Relaxed structures: IrRh2Al3

Biaxial strain was applied to IrRh2Al3 in the (001) plane. Positive strain is tensile. Indices refer to the conventional cell of the ordered crystal (C2/m). On the cubic axes of the simpler crystal in which Rh and Ir aren't told apart, (001) is of the type {110}. The atoms and the rest of the lattice relaxed, so that the only stress is the imposed one.

IrRh2Al3 (C2/m), -1.2% biaxial strain in the (001) plane, relaxed in PBEsol (VASP):
{"group": "C2/m", "cell": {"a": 8.332, "b": 5.879, "c": 6.709, "beta": 108.13}, "sites": [["Al", "4g", 0, 0.2513, 0], ["Al", "8j", 0.167, 0.2509, 0.6676], ["Ir", "4i", 0.083, 0, 0.3337], ["Rh", "4i", 0.0836, 0.5, 0.3326], ["Rh", "4i", 0.2494, 0, 0.0011]]}

IrRh2Al3 (C2/m), -2.4% biaxial strain in the (001) plane, relaxed in PBEsol (VASP):
{"group": "C2/m", "cell": {"a": 8.231, "b": 5.808, "c": 6.756, "beta": 107.8}, "sites": [["Al", "4g", 0, 0.2513, 0], ["Al", "8j", 0.167, 0.2509, 0.6676], ["Ir", "4i", 0.083, 0, 0.3336], ["Rh", "4i", 0.0836, 0.5, 0.3326], ["Rh", "4i", 0.2495, 0, 0.0011]]}

IrRh2Al3 (C2/m), -3.6% biaxial strain in the (001) plane, relaxed in PBEsol (VASP):
{"group": "C2/m", "cell": {"a": 8.13, "b": 5.736, "c": 6.806, "beta": 107.49}, "sites": [["Al", "4g", 0, 0.2513, 0], ["Al", "8j", 0.167, 0.2509, 0.6676], ["Ir", "4i", 0.0829, 0, 0.3336], ["Rh", "4i", 0.0836, 0.5, 0.3325], ["Rh", "4i", 0.2495, 0, 0.0012]]}

IrRh2Al3 (C2/m), -3.6% biaxial strain in the (001) plane, other dimensions held, relaxed in PBEsol (VASP):
{"group": "C2/m", "cell": {"a": 8.13, "b": 5.736, "c": 6.639, "beta": 107.83}, "sites": [["Al", "4g", 0, 0.2518, 0], ["Al", "8j", 0.1671, 0.2511, 0.6679], ["Ir", "4i", 0.083, 0, 0.3336], ["Rh", "4i", 0.0836, 0.5, 0.3327], ["Rh", "4i", 0.2494, 0, 0.0009]]}
